Relaxed structures: C12H4F4I2O2

In C12H4F4I2O2, every I atom was replaced by Cl, Br or At. Each began in the structure of C12H4F4I2O2, and the atoms and the lattice relaxed within its symmetry.

C12H4F4I2O2 (P-1), relaxed in r2SCAN+D3(BJ) (our DFT code):
{"group": "P-1", "cell": {"a": 5.817, "b": 6.088, "c": 9.672, "alpha": 101.19, "beta": 94.52, "gamma": 98.8}, "sites": [["C", "2i", 0.2751, 0.9511, 0.9189], ["C", "2i", 0.3231, 0.5762, 0.4229], ["C", "2i", 0.3331, 0.7989, 0.9923], ["C", "2i", 0.3936, 0.3704, 0.3721], ["C", "2i", 0.4334, 0.705, 0.552], ["C", "2i", 0.4381, 0.1622, 0.922], ["F", "2i", 0.2938, 0.2391, 0.2482], ["F", "2i", 0.3708, 0.9029, 0.6072], ["H", "2i", 0.1093, 0.9249, 0.8534], ["H", "2i", 0.2187, 0.6405, 0.9907], ["I", "2i", 0.0436, 0.6724, 0.3154], ["O", "2i", 0.386, 0.3029, 0.855]]}

C12H4F4I2O2 (P-1), relaxed in rVV10 (our DFT code):
{"group": "P-1", "cell": {"a": 5.748, "b": 6.101, "c": 9.604, "alpha": 100.91, "beta": 93.69, "gamma": 99.05}, "sites": [["C", "2i", 0.2724, 0.9502, 0.9186], ["C", "2i", 0.3212, 0.5764, 0.4221], ["C", "2i", 0.3317, 0.7971, 0.9927], ["C", "2i", 0.3919, 0.3695, 0.372], ["C", "2i", 0.4331, 0.7057, 0.5514], ["C", "2i", 0.4369, 0.1629, 0.9215], ["F", "2i", 0.2889, 0.2356, 0.2466], ["F", "2i", 0.3682, 0.9064, 0.6069], ["H", "2i", 0.1048, 0.9224, 0.8526], ["H", "2i", 0.2163, 0.637, 0.9908], ["I", "2i", 0.0369, 0.674, 0.3126], ["O", "2i", 0.3838, 0.3058, 0.854]]}

C12H4F4Cl2O2 (P-1), relaxed in rVV10 (our DFT code):
{"group": "P-1", "cell": {"a": 5.596, "b": 5.798, "c": 9.359, "alpha": 96.25, "beta": 94.62, "gamma": 99.99}, "sites": [["C", "2i", 0.2648, 0.9566, 0.918], ["C", "2i", 0.3043, 0.5646, 0.4179], ["C", "2i", 0.3195, 0.7906, 0.9989], ["C", "2i", 0.3936, 0.3608, 0.3733], ["C", "2i", 0.4133, 0.7023, 0.546], ["C", "2i", 0.4411, 0.1771, 0.9146], ["Cl", "2i", 0.0616, 0.6406, 0.3196], ["F", "2i", 0.2928, 0.2209, 0.2503], ["F", "2i", 0.3288, 0.8989, 0.594], ["H", "2i", 0.0921, 0.9355, 0.8512], ["H", "2i", 0.1946, 0.6255, 0.0024], ["O", "2i", 0.389, 0.3316, 0.842]]}

C12H4F4Cl2O2 (P-1), relaxed in optPBE-vdW (VASP):
{"group": "P-1", "cell": {"a": 5.638, "b": 5.737, "c": 9.55, "alpha": 97.31, "beta": 96.77, "gamma": 95.44}, "sites": [["C", "2i", 0.0084, 0.7254, 0.0869], ["C", "2i", 0.1851, 0.6923, 0.0053], ["C", "2i", 0.1889, 0.4645, 0.9136], ["C", "2i", 0.2931, 0.6035, 0.464], ["C", "2i", 0.3392, 0.398, 0.3825], ["C", "2i", 0.4527, 0.7086, 0.5835], ["Cl", "2i", 0.3967, 0.9638, 0.6831], ["F", "2i", 0.0903, 0.7036, 0.4254], ["F", "2i", 0.1777, 0.3008, 0.268], ["H", "2i", 0.0038, 0.8904, 0.1566], ["H", "2i", 0.3326, 0.8288, 0.0035], ["O", "2i", 0.3541, 0.4332, 0.8399]]}

C12H4F4Cl2O2 (P-1), relaxed in LDA (CP2K):
{"group": "P-1", "cell": {"a": 5.533, "b": 5.617, "c": 8.914, "alpha": 95.67, "beta": 95.65, "gamma": 97.49}, "sites": [["C", "2i", 0.2687, 0.9797, 0.9116], ["C", "2i", 0.2928, 0.5513, 0.4126], ["C", "2i", 0.313, 0.7995, 0.9936], ["C", "2i", 0.3934, 0.3427, 0.3762], ["C", "2i", 0.4022, 0.7076, 0.538], ["C", "2i", 0.4527, 0.1911, 0.9138], ["Cl", "2i", 0.0356, 0.6095, 0.3102], ["F", "2i", 0.2926, 0.1869, 0.257], ["F", "2i", 0.3081, 0.9081, 0.5779], ["H", "2i", 0.0965, 0.9761, 0.8395], ["H", "2i", 0.1799, 0.6384, 0.9942], ["O", "2i", 0.4109, 0.3592, 0.8398]]}

C12H4F4Br2O2 (P-1), relaxed in rVV10 (our DFT code):
{"group": "P-1", "cell": {"a": 5.644, "b": 5.891, "c": 9.467, "alpha": 98.09, "beta": 94.63, "gamma": 99.68}, "sites": [["Br", "2i", 0.0468, 0.6555, 0.3147], ["C", "2i", 0.267, 0.9545, 0.9178], ["C", "2i", 0.311, 0.5704, 0.4192], ["C", "2i", 0.3227, 0.7928, 0.996], ["C", "2i", 0.3931, 0.365, 0.3721], ["C", "2i", 0.421, 0.7045, 0.5485], ["C", "2i", 0.4402, 0.1723, 0.9172], ["F", "2i", 0.2916, 0.2283, 0.2473], ["F", "2i", 0.3444, 0.9031, 0.6002], ["H", "2i", 0.0957, 0.9312, 0.851], ["H", "2i", 0.2003, 0.6295, 0.997], ["O", "2i", 0.3884, 0.3231, 0.8466]]}

C12H4F4Br2O2 (P-1), relaxed in optPBE-vdW (VASP):
{"group": "P-1", "cell": {"a": 5.734, "b": 5.87, "c": 9.669, "alpha": 98.26, "beta": 95.32, "gamma": 98.86}, "sites": [["Br", "2i", 0.0469, 0.6537, 0.3187], ["C", "2i", 0.2699, 0.9601, 0.9191], ["C", "2i", 0.3101, 0.5691, 0.4209], ["C", "2i", 0.3213, 0.7981, 0.9974], ["C", "2i", 0.3952, 0.3645, 0.3741], ["C", "2i", 0.4182, 0.7036, 0.5481], ["C", "2i", 0.4448, 0.1728, 0.9171], ["F", "2i", 0.296, 0.2269, 0.2507], ["F", "2i", 0.339, 0.9025, 0.5994], ["H", "2i", 0.1008, 0.9411, 0.8535], ["H", "2i", 0.1972, 0.6388, 0], ["O", "2i", 0.3968, 0.324, 0.846]]}

C12H4F4At2O2 (P-1), relaxed in rVV10 (our DFT code):
{"group": "P-1", "cell": {"a": 5.789, "b": 6.239, "c": 9.585, "alpha": 101.97, "beta": 93.41, "gamma": 98.49}, "sites": [["At", "2i", 0.0277, 0.6799, 0.3075], ["C", "2i", 0.2739, 0.9459, 0.9191], ["C", "2i", 0.3246, 0.5773, 0.4226], ["C", "2i", 0.3401, 0.7986, 0.9921], ["C", "2i", 0.3911, 0.3715, 0.3721], ["C", "2i", 0.4298, 0.1562, 0.9228], ["C", "2i", 0.4373, 0.7048, 0.5519], ["F", "2i", 0.2868, 0.2385, 0.2459], ["F", "2i", 0.3768, 0.9055, 0.6083], ["H", "2i", 0.1068, 0.9142, 0.8536], ["H", "2i", 0.2312, 0.6399, 0.9895], ["O", "2i", 0.372, 0.2951, 0.8565]]}

C12H4F4At2O2 (P-1), relaxed in optPBE-vdW (VASP):
{"group": "P-1", "cell": {"a": 5.87, "b": 6.334, "c": 9.693, "alpha": 101.95, "beta": 94.04, "gamma": 97.69}, "sites": [["At", "2i", 0.0314, 0.6783, 0.3085], ["C", "2i", 0.2761, 0.9468, 0.9198], ["C", "2i", 0.3243, 0.5761, 0.4227], ["C", "2i", 0.3444, 0.8019, 0.9922], ["C", "2i", 0.3922, 0.3735, 0.3735], ["C", "2i", 0.4276, 0.1536, 0.9234], ["C", "2i", 0.4365, 0.7015, 0.5508], ["F", "2i", 0.2891, 0.2415, 0.2482], ["F", "2i", 0.3758, 0.9004, 0.6066], ["H", "2i", 0.1104, 0.9158, 0.855], ["H", "2i", 0.2388, 0.6462, 0.9901], ["O", "2i", 0.3675, 0.2902, 0.8572]]}
